Trigonal In5N3P2 from first principles

This crystal was derived from In5N3As2 (R-3m; itself made from InN by substitution) by replacing As by P.

Method
The geometry is from PBEsol (our DFT code, 420 eV cutoff) under symmetry constraints. Values from the hybrid HSE06 (our DFT code) and the machine-learned potential PET-OMat-S follow a separate relaxation.

Computing times, on virtual CPUs of a shared AMD EPYC server
Method | k-points | One run
PBEsol (our DFT code) | 10×10×10 | 74 s on 1 CPU
rMS-RPBEl (VASP) | 10×10×10 | not given
r2SCAN (our DFT code) | 10×10×10 | 65 s on 1 CPU
HSE06 (our DFT code) | 10×10×10 | 41 s on 16 CPUs
HISS (our DFT code) | 10×10×10 | 36 s on 16 CPUs
PET-OMat-S | n/a | under 1 s on 1 CPU
One run is the wall time to compute the 10-atom cell from scratch, at fixed geometry with those k-points, plus any analysis of its bands, orbitals and charges, which differs between methods.

The formation energy's elemental references include orthorhombic P. HSE06 tends to make a metal's bands too wide and its moments too large, so a GGA is often nearer to measurement. The density of states is a broadened average over interpolated bands, and can be 20% or more from the value at the Fermi level itself.

Structure
{"space_group": "R-3m (No. 166, hexagonal axes)", "abc_angstrom": [3.469, 3.469, 44.682], "angles": [90, 90, 120], "sites": [["N", "6c", 0, 0, 0.1077], ["N", "3b", 0, 0, 0.5], ["P", "6c", 0, 0, 0.2947], ["In", "3a", 0, 0, 0], ["In", "6c", 0, 0, 0.4124], ["In", "6c", 0, 0, 0.1957]]}

Stability
At 0 K, PBEsol finds no imaginary vibration at the zone centre. In PBEsol it is unstable against its elements.

Properties
Property | Method and value
Formation energy (eV/atom) | PBEsol gives 0.227, HSE06 gives 0.339, PET-OMat-S gives 0.280
Volume per atom (Å³) | PBEsol gives 15.52, HSE06 gives 15.49, PET-OMat-S gives 16.12
Bulk modulus (GPa) | PBEsol gives 123, PET-OMat-S gives 108
Density of states at E_F (states/eV per atom) | PBEsol gives 0.24, HSE06 gives 0.18
Shear modulus (GPa) | PBEsol gives 50, PET-OMat-S gives 43

It has no band gap in PBEsol, and the states at the Fermi level are mainly P p and In s. It has none in HSE06 or HISS either.